Relaxed structures: Mo2SeTe3

In a sheet of Mo2SeTe3, every Mo atom was replaced by Ti or W. Each began in the structure of Mo2SeTe3, and the atoms and the in-plane lattice relaxed within its symmetry.

A sheet of Ti2SeTe3, relaxed in PBE (VASP):
6
Lattice="0 -6.3688 0 3.6708 0 0 0 0 16.6257" pbc="T T F"
Te 0.918 -3.714 6.462
Te 2.753 -0.543 6.555
Ti 0.918 -5.798 8.348
Ti 2.753 -2.692 8.39
Se 0.918 -3.71 9.859
Te 2.753 -0.537 10.143

A sheet of W2SeTe3, relaxed in PBE (VASP):
6
Lattice="0 -6.0496 0 3.4969 0 0 0 0 16.7013" pbc="T T F"
Te 0.874 -3.524 6.493
Te 2.623 -0.511 6.559
W 0.874 -5.508 8.373
W 2.623 -2.561 8.37
Se 0.874 -3.526 9.983
Te 2.623 -0.512 10.203

A sheet of Ti2SeTe3, held on the lattice of Mo2SeTe3, relaxed in PBE (VASP):
6
Lattice="0 -6.0457 0 3.4936 0 0 0 0 16.7012" pbc="T T F"
Te 0.873 -3.532 6.439
Te 2.62 -0.506 6.519
Ti 0.873 -5.51 8.389
Ti 2.62 -2.546 8.426
Se 0.873 -3.519 9.956
Te 2.62 -0.518 10.272
